Trigonal NaLi2As from first principles

NaLi2As was derived from NaLi2P (R3m) by replacing P by As.

r2SCAN: meta-GGA DFT (VASP), gave the structure
HSE06: hybrid DFT (VASP), relaxed for itself

Computing times, on virtual CPUs of a shared Intel Xeon server
Method | k-points | One run
r2SCAN (VASP) | 8×8×8 | not given
TASK (GPAW) | 8×8×8 | 2.7 min on 2 CPUs
mBJ+SOC (VASP) | 8×8×8 | not given
M11 (VASP) | 5×5×5 | not given
HSE06 (VASP) | 4×4×4 | not given
RPA@r2SCAN (VASP) | n/a | not given
One run is the wall time to compute the 4-atom cell from scratch, at fixed geometry with those k-points, plus any analysis of its bands, orbitals and charges, which differs between methods. Semilocal runs correct the energies, forces and stresses of HSE06 (VASP) for a coarse k-mesh, and a single run's time leaves them out. The RPA's time for a cell covers about twenty starts of its program, on the primitive cell and several k-meshes, which count as one run.

A mobility here is the drift mobility that phonons alone allow, with no impurities, defects or alloy disorder; a Hall mobility can be 0.6 to 2 times that. It is from the Boltzmann equation at the r2SCAN geometry, with bands fitted to a separate HSE06 run and spin–orbit coupling added. The phonons and couplings are PBEsol's, as the program for them takes no meta-GGA. The phonons are adjusted to match the speeds of sound and zone-centre vibrations of r2SCAN (VASP), and PBEsol's permittivity is lowered by a rule tuned to measured ones. In tests with r2SCAN the mobility was 0.7 to 1.2 times the highest measured one for the purest crystals (Si, Ge, GaAs and InP). Across 33 crystals this ratio was typically 1.3, as it was with PBEsol, and between 0.8 and 5 in four cases out of five. A change of under about 10% can be numerical. The HSE06 k-mesh is coarse, which can put its gap about 0.05 eV off.

Property | Method and value
Band gap (eV) | r2SCAN gives 0.81, HSE06 gives 0.95
Formation energy (eV/atom) | r2SCAN gives −0.694, HSE06 gives −0.649
Volume per atom (Å³) | r2SCAN gives 20.66, HSE06 gives 20.87
Electron mobility at 300 K (mean over directions), in cm²/(V s) | r2SCAN gives 276

In r2SCAN the gap is direct; the valence edge is mainly As p; the conduction edge is mainly As s and Na s. M11 typically makes a semiconductor's gap 4.2 eV too wide. The hybrid M11 in the program VASP disagrees on the band gap, giving 4.65 eV. TASK in the program GPAW disagrees on the band gap, giving 1.81 eV.

At 0 K, r2SCAN finds no imaginary vibration at the zone centre. The RPA's numerical error is about 5 meV per atom in a crystal with a clear gap and 15 in one without, or at times three times that, so it doesn't resolve smaller differences. In RPA@r2SCAN (VASP), at the r2SCAN geometry, this crystal's formation energy from the elements is −0.683 eV/atom.

The crystal is trigonal (R3m). Its primitive cell in POSCAR format:
NaLi2As
1.0
4.3826 0 0
-2.1913 -3.7954 0
0 2.5303 -4.969
Li Na As
2 1 1
Direct
0.1856 0.3712 0.5568
0.4686 0.9372 0.4058
0.0011 0.0023 0.0034
0.8025 0.6051 0.4076